Bi4O4TeSe (Cmmm)

This crystal was derived from Bi2O2Se (I4/mmm) by replacing 50% of the Se by Te in an ordered pattern.

The geometry is from PBEsol (our DFT code, 420 eV cutoff) under symmetry constraints. Single-point runs followed with the hybrid HSE06@PBE (GPAW). Values from the machine-learned potential MACE-MPA-0 follow a separate relaxation.

Computing times, on virtual CPUs of a shared Intel Xeon (Granite Rapids) server
Method | k-points | One run
PBEsol (our DFT code) | 6×6×6 | 2 min on 1 CPU
r2SCAN (our DFT code) | 6×6×6 | 3 min on 1 CPU
HSE06@PBE (GPAW) | 3×3×3 | not given
MACE-MPA-0 | n/a | under 1 s on 1 CPU
One run is the wall time to compute the 10-atom cell from scratch, at fixed geometry with those k-points, plus any analysis of its bands, orbitals and charges, which differs between methods.

The HSE06@PBE k-mesh misses a band edge, which was reached by a step of 0.38 eV along the PBEsol bands. Spin-orbit coupling is left out of the properties listed below, though the crystal holds Bi and Te.

The crystal is orthorhombic (Cmmm). Its primitive cell in POSCAR format:
Bi4O4TeSe
1.0
-3.9241 -3.9241 0
-3.9236 3.9236 0
-1.9618 1.9618 -6.204
O Te Se Bi
4 1 1 4
Direct
0.7494 0 0.5
0.2506 0.5 0.5
0.7494 0.5 0.5
0.2506 0 0.5
0 0 0
0.5 0.5 0
0 0.3506 0.2988
0.5 0.8505 0.2991
0.5 0.1495 0.7009
0 0.6494 0.7012

Property | PBEsol | HSE06@PBE | MACE-MPA-0
Band gap (eV) | 0.09 | 0.75 | n/a
Formation energy (eV/atom) | −0.979 | n/a | −1.062
Volume per atom (Å³) | 19.10 | n/a | 19.85
Bulk modulus (GPa) | 83 | n/a | 86

At 0 K, PBEsol finds no imaginary vibration at the zone centre, though r2SCAN in our DFT code finds a vibration that is very soft or unstable. Its PBEsol energy of mixing from Bi2O2Se and Bi2O2Te in the I4/mmm structure is +8 meV/atom.